Cs2Sr2Cl3I3 (P-4m2)

This crystal was derived from Cs2Pb2Cl3I3 (P-4m2; itself made from CsPbI3 by substitution) by replacing Pb by Sr.

How was it computed?
The geometry is from PBE (our DFT code, 420 eV cutoff) under symmetry constraints. Single-point runs followed with the hybrid HSE06@PBE (GPAW). Values from the machine-learned potential PET-OMAD-S follow a separate relaxation.

Computing times, on virtual CPUs of a shared Intel Xeon (Granite Rapids) server
Method | k-points | One run
PBE (our DFT code) | 4×4×2 | 21 s on 1 CPU
HSE06@PBE (GPAW) | 2×2×1 | not given
PET-OMAD-S | n/a | under 1 s on 1 CPU
One run is the wall time to compute the 10-atom cell from scratch, at fixed geometry with those k-points, plus any analysis of its bands, orbitals and charges, which differs between methods.

A machine-learned potential finds that this structure, once disturbed, distorts and gains at least 33 meV per atom. Spin-orbit coupling is left out of the properties listed below, though the crystal holds I. The formation energy's elemental references include the I2 molecule.

Where are the atoms?
The crystal is tetragonal (P-4m2). Its primitive cell in extended XYZ format, in Å:
10
Lattice="6.1293 0 0 0 6.1293 0 0 0 12.2955" pbc="T T T"
Cl 0 3.065 9.691
Cl 0 0 0
Cl 3.065 0 2.605
I 3.065 0 9.067
I 0 3.065 3.229
I 0 0 6.148
Cs 3.065 3.065 0
Cs 3.065 3.065 6.148
Sr 0 0 9.493
Sr 0 0 2.803

What does the calculation predict?
Property | Method and value
Band gap (eV) | PBE gives 3.94, HSE06@PBE gives 4.86
Formation energy (eV/atom) | PBE gives −2.014, PET-OMAD-S gives −2.003
Volume per atom (Å³) | PBE gives 46.19, PET-OMAD-S gives 43.15
Harmonic-mean electron mass (m_e) | PBE gives 0.382
Long-wavelength refractive index | PBE gives 1.67
Highest TO phonon at Γ (cm⁻¹) | PBE gives 243, PET-OMAD-S gives 260

In PBE the gap is indirect; the valence edge is mainly I p; the conduction edge is mainly I s, Cs s and Cl s.

What is known of its stability?
At 0 K, PBE finds it unstable, with imaginary vibration at the zone centre (down to 25i cm⁻¹).